Relaxed structures: USbS

Films of USbS with (100) faces were cut to different thicknesses. Each has the bulk's composition, and bare surfaces. The in-plane lattice was held at the bulk's, and all atoms relaxed.

USbS (P4/nmm), spin-polarized, relaxed in PBEsol:
{"group": "P4/nmm", "origin": 2, "cell": {"a": 3.997, "c": 8.225}, "sites": [["S", "2c", 0.25, 0.25, 0.3622], ["Sb", "2a", 0.25, 0.75, 0], ["U", "2c", 0.25, 0.25, 0.6885]]}

The (100) surface of USbS (P4/nmm), 4.0 Å film, spin-polarized, relaxed in PBEsol:
6
Lattice="3.9971 0 0 0 8.2253 0 0 0 14.9986" pbc="T T F"
S 0 3.951 5.931
Sb 1.999 7.703 6.56
U 1.999 2.6 7.037
U 0 5.625 7.962
Sb 0 0.522 8.438
S 1.999 4.274 9.068

The (100) surface of USbS (P4/nmm), 6.0 Å film, spin-polarized, relaxed in PBEsol:
9
Lattice="3.9971 0 0 0 8.2253 0 0 0 16.9973" pbc="T T F"
Sb 1.999 8.07 6.262
S 0 3.067 6.699
U 0 5.669 6.806
Sb 0 0.049 8.499
U 1.999 2.581 8.499
S 1.999 5.302 8.499
U 0 5.669 10.191
S 0 3.067 10.298
Sb 1.999 8.07 10.735

The (100) surface of USbS (P4/nmm), 8.0 Å film, spin-polarized, relaxed in PBEsol:
12
Lattice="3.9971 0 0 0 8.2253 0 0 0 18.9959" pbc="T T F"
Sb 1.999 7.988 6.185
S 0 3.03 6.681
U 0 5.601 6.942
Sb 0 0.02 8.394
U 1.999 2.537 8.447
S 1.999 5.265 8.674
S 0 2.96 10.322
U 0 5.689 10.549
Sb 1.999 8.205 10.602
U 1.999 2.624 12.054
S 1.999 5.196 12.315
Sb 0 0.238 12.811

The (100) surface of USbS (P4/nmm), 10.0 Å film, spin-polarized, relaxed in PBEsol:
15
Lattice="3.9971 0 0 0 8.2253 0 0 0 20.9946" pbc="T T F"
Sb 1.999 7.998 6.15
S 0 3.055 6.748
U 0 5.622 6.954
Sb 0 0.072 8.317
U 1.999 2.586 8.537
S 1.999 5.289 8.678
Sb 1.999 0.04 10.497
S 0 2.989 10.497
U 0 5.72 10.497
S 1.999 5.289 12.316
U 1.999 2.586 12.458
Sb 0 0.072 12.678
U 0 5.622 14.041
S 0 3.055 14.247
Sb 1.999 7.998 14.845
